Relaxed structures: HfPtSi2

In HfPtSi2, one Si atom in 16 (next to 3 Hf, 4 Pt and 3 Si) was replaced by Ge or As. All runs used one cell of 32 atoms, in which the atoms and the lattice relaxed.

HfPtSi2 (Pmn21), relaxed in LAK (VASP):
{"group": "Pmn2_1", "cell": {"a": 4.068, "b": 5.819, "c": 5.276}, "sites": [["Hf", "2a", 0, 0.5826, 0.6331], ["Pt", "2a", 0, 0.1065, 0.8673], ["Si", "2a", 0, 0.1541, 0.3626], ["Si", "2a", 0, 0.7418, 0.1369]]}

Ge substituting for Si (next to 3 Hf, 4 Pt and 3 Si) in HfPtSi2 (Pmn21), 1 in 16, relaxed in PBEsol (VASP):
32
Lattice="8.1754 0 0 -4.0877 -5.7068 -5.2573 4.0877 5.6972 -5.2471" pbc="T T T"
Pt 2.044 0.596 -8.655
Si 0.003 -0.874 -8.584
Si 4.084 -0.874 -8.584
Pt 6.132 0.593 -8.606
Hf 0.004 -3.376 -7.168
Hf 4.083 -3.376 -7.168
Si 2.044 -1.544 -7.15
Si 6.132 -1.54 -7.15
Hf 4.142 2.335 -7.182
Hf 8.121 2.335 -7.182
Si 2.044 -4.853 -5.97
Si -2.044 -4.838 -5.979
Pt -0.026 -0.64 -5.961
Pt 4.114 -0.64 -5.961
Ge 2.044 0.937 -6.026
Si 6.132 0.852 -5.952
Si 0.008 -4.176 -4.538
Si 4.08 -4.176 -4.538
Hf 2.044 -2.345 -4.548
Hf 6.132 -2.342 -4.542
Si 4.103 1.524 -4.509
Si 8.16 1.524 -4.509
Hf 6.132 3.365 -4.54
Hf 10.219 3.387 -4.522
Si 0.004 -0.865 -3.352
Si 4.084 -0.865 -3.352
Pt 2.044 0.615 -3.308
Pt 6.132 0.601 -3.312
Si 6.132 -1.554 -1.9
Si 2.044 -1.509 -1.907
Pt 0.001 -0.617 -0.719
Pt 4.087 -0.617 -0.719

As substituting for Si (next to 3 Hf, 4 Pt and 3 Si) in HfPtSi2 (Pmn21), 1 in 16, relaxed in PBEsol (VASP):
32
Lattice="8.2367 0 0 -4.1183 -5.6775 -5.2665 4.1183 5.6868 -5.2767" pbc="T T T"
Pt 2.059 0.583 -8.773
Pt 6.177 0.566 -8.723
Si 0.016 -0.846 -8.552
Si 4.103 -0.846 -8.552
Hf 0.033 -3.369 -7.182
Hf 4.086 -3.369 -7.182
Hf 4.407 2.308 -7.192
Hf 7.948 2.308 -7.192
Si 2.059 -1.463 -7.112
Si 6.177 -1.54 -7.137
As 2.059 1.466 -6.357
Si 2.059 -4.871 -5.998
Si -2.059 -4.799 -6.019
Pt -0.034 -0.677 -5.96
Pt 4.152 -0.677 -5.96
Si 6.177 0.743 -5.834
Si 0.014 -4.158 -4.555
Si 4.104 -4.158 -4.555
Hf 2.059 -2.32 -4.547
Hf 6.177 -2.334 -4.524
Si 4.107 1.477 -4.532
Si 8.248 1.477 -4.532
Hf 6.177 3.347 -4.532
Hf 10.296 3.435 -4.49
Si 0.007 -0.859 -3.356
Si 4.111 -0.859 -3.356
Pt 6.177 0.598 -3.305
Pt 2.059 0.652 -3.348
Si 6.177 -1.712 -1.9
Si 2.059 -1.408 -1.923
Pt 0.001 -0.635 -0.746
Pt 4.117 -0.635 -0.746
